Relaxed structures: TiPtSe3Te

In a sheet of TiPtSe3Te, one Te atom in 6 was replaced by P, As or I. All runs used one cell of 36 atoms, in which the atoms and the in-plane lattice relaxed.

A sheet of TiPtSe3Te, relaxed in PBEsol:
36
Lattice="0 -12.0535 0 10.8465 6.0267 0 0 0 16.3976" pbc="T T F"
Se 0 -8.103 6.487
Se 3.615 -8.103 6.487
Se 0 -2.077 6.487
Se 3.615 -2.077 6.487
Se 7.231 -2.077 6.487
Se 7.231 3.95 6.487
Se 1.808 -5.074 7.02
Se 5.423 -5.074 7.02
Se 9.039 -5.074 7.02
Se 1.808 0.953 7.02
Se 5.423 0.953 7.02
Se 9.039 0.953 7.02
Ti 1.808 -8.686 8.088
Ti 5.423 -8.686 8.088
Ti 1.808 -2.659 8.088
Ti 5.423 -2.659 8.088
Ti 9.039 -2.659 8.088
Ti 9.039 3.368 8.088
Pt 0 -6.235 8.292
Pt 3.615 -6.235 8.292
Pt 7.231 -6.235 8.292
Pt 0 -0.208 8.292
Pt 3.615 -0.208 8.292
Pt 7.231 -0.208 8.292
Te 0 -10.039 9.76
Te 3.615 -10.039 9.76
Te 0 -4.012 9.76
Te 3.615 -4.012 9.76
Te 7.231 -4.012 9.76
Te 7.231 2.015 9.76
Se 1.808 -7.064 9.876
Se 5.423 -7.064 9.876
Se 1.808 -1.037 9.876
Se 5.423 -1.037 9.876
Se 9.039 -1.037 9.876
Se 9.039 4.99 9.876

P substituting for Te in a sheet of TiPtSe3Te, 1 in 6, relaxed in PBEsol:
36
Lattice="0 -12.0825 0 10.6886 6.0413 0 0 0 16.3976" pbc="T T F"
Se 0 -7.992 6.409
Se 3.537 -8.095 6.509
Se 0 -2.152 6.476
Se 3.578 -2.067 6.507
Se 7.152 -2.054 6.509
Se 7.111 3.974 6.507
Se 1.788 -5.061 7.024
Se 5.343 -5.075 7.03
Se 8.908 -5.091 6.992
Se 1.781 0.95 6.992
Se 5.345 0.966 7.03
Se 8.9 0.98 7.024
Ti 1.683 -8.749 8.077
Ti 5.316 -8.71 8.114
Ti 1.78 -2.66 8.108
Ti 5.373 -2.669 8.114
Ti 9.006 -2.707 8.077
Ti 8.908 3.381 8.108
Pt 0 -6.229 8.307
Pt 3.564 -6.243 8.319
Pt 7.131 -6.243 8.307
Pt 0 -0.2 8.263
Pt 3.558 -0.201 8.307
Pt 7.125 -0.202 8.319
P 0 -10.122 9.325
Te 3.498 -10.077 9.79
Te 0 -4.037 9.812
Te 3.56 -4.034 9.807
Te 7.19 -4.036 9.79
Te 7.129 2.007 9.807
Se 1.762 -7.122 9.882
Se 5.35 -7.084 9.906
Se 8.927 -1.081 9.882
Se 1.763 -1.024 9.896
Se 5.339 -1.043 9.906
Se 8.926 5.017 9.896

As substituting for Te in a sheet of TiPtSe3Te, 1 in 6, relaxed in PBEsol:
36
Lattice="0 -12.0977 0 10.6744 6.0488 0 0 0 16.3976" pbc="T T F"
Se 0 -8.044 6.401
Se 3.554 -8.098 6.488
Se 0 -2.156 6.471
Se 3.577 -2.059 6.509
Se 7.121 -2.049 6.488
Se 7.097 3.99 6.509
Se 1.795 -5.068 7.01
Se 5.351 -5.078 7.031
Se 8.911 -5.095 6.999
Se 1.764 0.954 6.999
Se 5.323 0.97 7.031
Se 8.879 0.981 7.01
Ti 1.718 -8.731 8.042
Ti 8.957 -2.682 8.042
Ti 5.312 -8.723 8.117
Ti 1.778 -2.672 8.107
Ti 5.362 -2.674 8.117
Ti 8.896 3.377 8.107
Pt 3.565 -6.251 8.308
Pt 0 -6.241 8.276
Pt 7.133 -6.248 8.313
Pt 0 -0.217 8.277
Pt 3.541 -0.199 8.313
Pt 7.109 -0.202 8.308
As 0 -10.124 9.551
Te 3.429 -10.089 9.791
Te 0 -4.053 9.791
Te 3.587 -4.044 9.8
Te 7.245 -4.041 9.791
Te 7.087 2.005 9.8
Se 1.759 -7.125 9.861
Se 5.345 -7.091 9.904
Se 8.916 -1.076 9.861
Se 1.755 -1.041 9.901
Se 5.329 -1.042 9.904
Se 8.92 5.008 9.901

I substituting for Te in a sheet of TiPtSe3Te, 1 in 6, relaxed in PBEsol:
36
Lattice="0 -12.1408 0 10.7705 6.0704 0 0 0 16.3976" pbc="T T F"
Se 0 -2.378 6.327
Se 3.547 -8.143 6.522
Se 3.595 -2.058 6.461
Se 7.223 -2.073 6.522
Se 7.176 4.012 6.461
Se 0 -8.206 6.591
Se 1.777 -5.12 6.993
Se 5.405 -5.098 6.981
Se 5.365 0.973 6.981
Se 8.994 0.95 6.993
Se 9.005 -5.094 7.066
Se 1.766 0.976 7.066
Ti 1.765 -2.691 8.015
Ti 9.005 3.379 8.015
Ti 5.4 -8.743 8.066
Ti 5.37 -2.672 8.066
Pt 0 -0.393 8.135
Ti 1.821 -8.753 8.179
Ti 8.949 -2.683 8.179
Pt 0 -6.275 8.317
Pt 3.601 -6.254 8.285
Pt 7.178 -6.277 8.284
Pt 3.593 -0.207 8.284
Pt 7.169 -0.183 8.285
Te 7.113 -4.083 9.768
Te 0 -4.046 9.772
Te 3.546 -4.04 9.754
Se 1.732 -1.04 9.795
Te 3.657 1.987 9.768
Te 7.225 2.031 9.754
Se 9.038 5.031 9.795
Se 5.395 -7.135 9.871
Se 1.847 -7.048 9.884
Se 5.375 -1.064 9.871
Se 8.923 -0.977 9.884
I 0 -9.801 10.142
